Crystal record: Zn6STe5 (P3m1)

The starting structure is that of ZnTe (P6_3mc), with 1/6 of the Te replaced by S in one ordered arrangement.

How was it computed?
HSE06: hybrid DFT (VASP), gave the structure
G0W0@PBEsol: many-body GW (VASP), at the HSE06 geometry

Computing times, on virtual CPUs of a shared Intel Xeon server
Method | k-points | One run
HSE06 (VASP) | 4×4×1 | 4.6 min on 12 CPUs
r2SCAN (VASP) | 7×7×1 | 6.3 min on 2 CPUs
r2SCAN50 (VASP) | 4×4×1 | 4.9 min on 8 CPUs
G0W0@PBEsol (VASP) | 3×3×1 | 24 min on 16 CPUs
evGW0@r2SCAN (VASP) | 3×3×1 | 30 min on 16 CPUs
One run is the wall time to compute the 12-atom cell from scratch, at fixed geometry with those k-points, plus any analysis of its bands, orbitals and charges, which differs between methods. Semilocal runs correct the energies, forces and stresses of HSE06 (VASP) for a coarse k-mesh, and a single run's time leaves them out.

The G0W0@PBEsol gap is rough, as its basis and k-mesh aren't fully converged. Spin-orbit coupling is left out of the properties listed below, though the crystal holds Te. The formation energy's elemental references include the S8 molecule. The HSE06 k-mesh is coarse, which can put its gap about 0.05 eV off.

What does the calculation predict?
Band gap (eV): HSE06 gives 1.44, G0W0@PBEsol gives 1.30
Formation energy (eV/atom): HSE06 gives −0.624
Volume per atom (Å³): HSE06 gives 27.43

In HSE06 the gap is direct; the valence edge is mainly Te p. The self-consistent evGW0@r2SCAN in the program VASP gives a band gap of 1.73 eV. r2SCAN50 typically makes a semiconductor's gap 2.2 eV too wide. The hybrid r2SCAN50 in the program VASP disagrees on the band gap, giving 3.85 eV. Local-orbital PBEsol+D3(BJ) in the program GPAW disagrees on the band gap, giving 0.50 eV. LMBJ in the program VASP has no result, as it failed a test of convergence.

What is known of its stability?
At 0 K, the machine-learned potential PET-OMat-S finds no imaginary vibration in a supercell of 48 atoms.

Where are the atoms?
The crystal is trigonal (P3m1). Its primitive cell in fractional coordinates:
a, b, c = 4.259, 4.259, 20.954 Å; α, β, γ = 90°, 90°, 120°
S 0 0 0.959
Zn 0.6667 0.3333 0.9877
Zn 0 0 0.1594
Zn 0.6667 0.3333 0.331
Zn 0 0 0.5027
Zn 0.6667 0.3333 0.6743
Zn 0 0 0.8469
Te 0.6667 0.3333 0.1148
Te 0 0 0.2862
Te 0.6667 0.3333 0.4578
Te 0 0 0.6294
Te 0.6667 0.3333 0.801